Relaxed structures: Mn2SSe

In Mn2SSe, every S atom was replaced by O or Te. Each began in the structure of Mn2SSe, and the atoms and the lattice relaxed within its symmetry.

Mn2SSe (P3m1), spin-polarized, relaxed in PBEsol (VASP):
{"group": "P3m1", "cell": {"a": 4.03, "c": 13.056}, "sites": [["Mn", "1a", 0, 0, 0.5001], ["Mn", "1a", 0, 0, 0.9991], ["Mn", "1b", "1/3", "2/3", 0.2345], ["Mn", "1b", "1/3", "2/3", 0.7642], ["S", "1a", 0, 0, 0.1839], ["S", "1b", "1/3", "2/3", 0.947], ["Se", "1a", 0, 0, 0.6933], ["Se", "1b", "1/3", "2/3", 0.43]]}
